Relaxed structures: TiTa2NbC3

One point defect at a time was put into TiTa2NbC3: C vacancy (next to 3 Nb and 3 Ta); Ta-on-Nb antisite; Ti-on-Ta antisite (site 1 of 2). The perfect cell has 28 atoms. Its lattice was held, and the atoms relaxed.

TiTa2NbC3 (R3m), relaxed in r2SCAN (VASP):
{"group": "R3m", "cell": {"a": 3.122, "c": 30.376}, "sites": [["C", "3a", 0, 0, 0.2478], ["C", "3a", 0, 0, 0.7532], ["C", "3a", 0, 0, 0], ["Nb", "3a", 0, 0, 0.874], ["Ta", "3a", 0, 0, 0.3777], ["Ta", "3a", 0, 0, 0.6232], ["Ti", "3a", 0, 0, 0.1241]]}

TiTa2NbC3 (R3m), relaxed in PBEsol (VASP):
{"group": "R3m", "cell": {"a": 3.102, "c": 30.166}, "sites": [["C", "3a", 0, 0, 0.2474], ["C", "3a", 0, 0, 0.7537], ["C", "3a", 0, 0, 0], ["Nb", "3a", 0, 0, 0.8738], ["Ta", "3a", 0, 0, 0.3778], ["Ta", "3a", 0, 0, 0.6232], ["Ti", "3a", 0, 0, 0.1241]]}

A neutral C vacancy (next to 3 Nb and 3 Ta) in TiTa2NbC3 (R3m), 28-atom cell, relaxed in r2SCAN (VASP):
{"group": "R3m", "cell": {"a": 6.245, "c": 30.376}, "sites": [["C", "3a", 0, 0, 0.5011], ["C", "3a", 0, 0, 0.7464], ["C", "9b", 0.0006, 0.5003, 0.5001], ["C", "9b", 0.0012, 0.5006, 0.7467], ["C", "9b", 0.1671, 0.3343, 0.5856], ["Nb", "3a", 0, 0, 0.6252], ["Nb", "9b", 0.1702, 0.3404, 0.9592], ["Ta", "3a", 0, 0, 0.1227], ["Ta", "3a", 0, 0, 0.8777], ["Ta", "9b", 0.1683, 0.3366, 0.4563], ["Ta", "9b", 0.1697, 0.3395, 0.2087], ["Ti", "3a", 0, 0, 0.3762], ["Ti", "9b", 0.1676, 0.3351, 0.7093]]}

A neutral C vacancy (next to 3 Nb and 3 Ta) in TiTa2NbC3 (R3m), 28-atom cell, relaxed in PBEsol (VASP):
{"group": "R3m", "cell": {"a": 6.203, "c": 30.166}, "sites": [["C", "3a", 0, 0, 0.501], ["C", "3a", 0, 0, 0.7461], ["C", "9b", 0.0006, 0.5003, 0.5001], ["C", "9b", 0.0012, 0.5006, 0.7462], ["C", "9b", 0.167, 0.3341, 0.586], ["Nb", "3a", 0, 0, 0.6254], ["Nb", "9b", 0.1696, 0.3391, 0.9595], ["Ta", "3a", 0, 0, 0.1227], ["Ta", "3a", 0, 0, 0.8776], ["Ta", "9b", 0.168, 0.336, 0.4562], ["Ta", "9b", 0.1697, 0.3393, 0.2087], ["Ti", "3a", 0, 0, 0.376], ["Ti", "9b", 0.1674, 0.3348, 0.7093]]}

A neutral Ta-on-Nb antisite in TiTa2NbC3 (R3m), 28-atom cell, relaxed in r2SCAN (VASP):
{"group": "R3m", "cell": {"a": 6.245, "c": 30.376}, "sites": [["C", "3a", 0, 0, 0], ["C", "3a", 0, 0, 0.2469], ["C", "3a", 0, 0, 0.7521], ["C", "9b", 0.0001, 0.5001, 0.0001], ["C", "9b", 0.0017, 0.5009, 0.7523], ["C", "9b", 0.1667, 0.3334, 0.58], ["Nb", "9b", 0.167, 0.334, 0.4595], ["Ta", "3a", 0, 0, 0.1257], ["Ta", "3a", 0, 0, 0.3773], ["Ta", "3a", 0, 0, 0.6222], ["Ta", "9b", 0.0004, 0.5002, 0.3767], ["Ta", "9b", 0.1668, 0.3335, 0.9556], ["Ti", "3a", 0, 0, 0.876], ["Ti", "9b", 0.0011, 0.5005, 0.8758]]}

A neutral Ta-on-Nb antisite in TiTa2NbC3 (R3m), 28-atom cell, relaxed in PBEsol (VASP):
{"group": "R3m", "cell": {"a": 6.203, "c": 30.166}, "sites": [["C", "3a", 0, 0, 0.2465], ["C", "3a", 0, 0, 0.7526], ["C", "3a", 0, 0, 0], ["C", "9b", 0.0001, 0.5001, 0], ["C", "9b", 0.0013, 0.5007, 0.7527], ["C", "9b", 0.1667, 0.3334, 0.5796], ["Nb", "9b", 0.1669, 0.3339, 0.4596], ["Ta", "3a", 0, 0, 0.1261], ["Ta", "3a", 0, 0, 0.3772], ["Ta", "3a", 0, 0, 0.6221], ["Ta", "9b", 0.0003, 0.5002, 0.3767], ["Ta", "9b", 0.1667, 0.3335, 0.9555], ["Ti", "3a", 0, 0, 0.8759], ["Ti", "9b", 0.0009, 0.5005, 0.8758]]}

A neutral Ti-on-Ta antisite (site 1 of 2) in TiTa2NbC3 (R3m), 28-atom cell, relaxed in r2SCAN (VASP):
{"group": "R3m", "cell": {"a": 6.245, "c": 30.376}, "sites": [["C", "3a", 0, 0, 0.0001], ["C", "3a", 0, 0, 0.247], ["C", "3a", 0, 0, 0.7522], ["C", "9b", 0, 0.5, 0.247], ["C", "9b", 0.0013, 0.5007, 0.0002], ["C", "9b", 0.1679, 0.3359, 0.085], ["Nb", "3a", 0, 0, 0.1263], ["Nb", "9b", 0.0012, 0.5006, 0.1257], ["Ta", "3a", 0, 0, 0.6225], ["Ta", "9b", 0, 0.5, 0.3767], ["Ta", "9b", 0.1673, 0.3346, 0.9562], ["Ti", "3a", 0, 0, 0.3763], ["Ti", "3a", 0, 0, 0.876], ["Ti", "9b", 0.0002, 0.5001, 0.8759]]}

A neutral Ti-on-Ta antisite (site 1 of 2) in TiTa2NbC3 (R3m), 28-atom cell, relaxed in PBEsol (VASP):
{"group": "R3m", "cell": {"a": 6.203, "c": 30.166}, "sites": [["C", "3a", 0, 0, 0], ["C", "3a", 0, 0, 0.2466], ["C", "3a", 0, 0, 0.7526], ["C", "9b", 0.0001, 0.5001, 0.2465], ["C", "9b", 0.0019, 0.501, 0.0003], ["C", "9b", 0.1682, 0.3364, 0.0854], ["Nb", "3a", 0, 0, 0.1262], ["Nb", "9b", 0.0011, 0.5006, 0.1258], ["Ta", "3a", 0, 0, 0.6226], ["Ta", "9b", 0.0002, 0.5001, 0.3766], ["Ta", "9b", 0.1672, 0.3345, 0.9562], ["Ti", "3a", 0, 0, 0.3763], ["Ti", "3a", 0, 0, 0.876], ["Ti", "9b", 0.0001, 0.5001, 0.8759]]}
